Relaxed structures: GeTiO3

In a sheet of GeTiO3, one Ge atom in 6 was replaced by Sb or Bi. All runs used one cell of 30 atoms, in which the atoms and the in-plane lattice relaxed.

Sb substituting for Ge in a sheet of GeTiO3, 1 in 6, spin-polarized, relaxed in PBEsol (GPAW):
30
Lattice="7.4903 -4.3245 0 0 8.649 0 0 0 17.1017" pbc="T T F"
Ge 4.994 -2.883 6.521
Ge 2.497 1.442 6.518
Ge 0 5.766 6.461
O 6.712 -2.883 7.472
O 4.134 -1.395 7.472
O 1.659 -0.01 7.519
O 6.648 -0.017 7.46
O 4.173 1.441 7.519
O 1.659 2.893 7.519
O 6.648 2.9 7.46
O 4.134 4.278 7.472
O 1.684 5.766 7.46
Ti 7.474 -1.418 8.528
Ti 5.022 -0.004 8.527
Ti 5.022 2.886 8.528
Ti 7.472 4.302 8.527
Ti 2.486 4.351 8.527
Ti 2.485 7.182 8.528
O 5.839 -1.419 9.603
O 5.783 1.441 9.623
O 0.853 4.288 9.623
O 5.839 4.302 9.603
O 3.302 5.766 9.603
O 0.853 7.244 9.623
O 3.361 -0.056 9.678
O 0.768 1.442 9.678
O 3.361 2.939 9.678
Ge 4.994 -2.883 10.579
Sb 2.497 1.442 10.639
Ge 0 5.766 10.581

Bi substituting for Ge in a sheet of GeTiO3, 1 in 6, spin-polarized, relaxed in PBEsol (GPAW):
30
Lattice="7.5106 -4.3363 0 0 8.6725 0 0 0 17.1017" pbc="T T F"
Ge 5.007 -2.891 6.511
Ge 2.504 1.445 6.529
Ge 0 5.782 6.463
O 6.732 -2.891 7.456
O 4.145 -1.397 7.456
O 1.67 0.002 7.539
O 6.667 -0.015 7.458
O 4.171 1.445 7.539
O 1.67 2.889 7.539
O 6.667 2.906 7.458
O 4.145 4.288 7.456
O 1.687 5.782 7.458
Ti 7.491 -1.426 8.523
Ti 5.035 -0.01 8.521
Ti 5.034 2.898 8.523
Ti 7.488 4.317 8.521
Ti 2.499 4.365 8.521
Ti 2.497 7.2 8.523
O 5.853 -1.426 9.589
O 5.796 1.445 9.622
O 0.857 4.297 9.622
O 5.853 4.317 9.589
O 3.316 5.782 9.589
O 0.857 7.267 9.622
O 3.411 -0.127 9.688
O 0.688 1.445 9.688
O 3.411 3.018 9.688
Ge 5.007 -2.891 10.559
Ge 0 5.782 10.563
Bi 2.504 1.445 10.714
